Relaxed structures: ZnIn2GeO6

In ZnIn2GeO6, one Ge atom in 4 was replaced by Si, Ga or Bi. All runs used one cell of 40 atoms, in which the atoms and the lattice relaxed.

Si substituting for Ge in ZnIn2GeO6 (R-3), 1 in 4, relaxed in PBE (VASP):
{"group": "R-3", "cell": {"a": 10.802, "c": 13.557}, "sites": [["Ge", "9e", 0, 0.5, 0], ["In", "6c", 0, 0, 0.2179], ["In", "18f", 0.002, 0.5012, 0.7774], ["O", "18f", 0.0137, 0.1431, 0.9197], ["O", "18f", 0.0149, 0.1986, 0.2481], ["O", "18f", 0.0164, 0.7005, 0.2472], ["O", "18f", 0.0322, 0.8486, 0.4182], ["Si", "3a", 0, 0, 0], ["Zn", "3b", 0, 0, 0.5], ["Zn", "9d", 0, 0.5, 0.5]]}

Ga substituting for Ge in ZnIn2GeO6 (R-3), 1 in 4, relaxed in PBE (VASP):
{"group": "R-3", "cell": {"a": 10.846, "c": 13.778}, "sites": [["Ga", "3a", 0, 0, 0], ["Ge", "9e", 0, 0.5, 0], ["In", "6c", 0, 0, 0.2156], ["In", "18f", 0.0006, 0.5018, 0.781], ["O", "18f", 0.0135, 0.65, 0.9168], ["O", "18f", 0.019, 0.1996, 0.2481], ["O", "18f", 0.0208, 0.1568, 0.9111], ["O", "18f", 0.0331, 0.8491, 0.419], ["Zn", "3b", 0, 0, 0.5], ["Zn", "9d", 0, 0.5, 0.5]]}

Bi substituting for Ge in ZnIn2GeO6 (R-3), 1 in 4, spin-polarized, relaxed in PBE (VASP):
{"group": "R-3", "cell": {"a": 10.955, "c": 14.233}, "sites": [["Bi", "3a", 0, 0, 0], ["Ge", "9e", 0, 0.5, 0], ["In", "6c", 0, 0, 0.2276], ["In", "18f", 0.0051, 0.5022, 0.2097], ["O", "18f", 0.0091, 0.648, 0.9179], ["O", "18f", 0.018, 0.1624, 0.9006], ["O", "18f", 0.0228, 0.201, 0.2499], ["O", "18f", 0.0325, 0.8492, 0.4188], ["Zn", "3b", 0, 0, 0.5], ["Zn", "9d", 0, 0.5, 0.5]]}
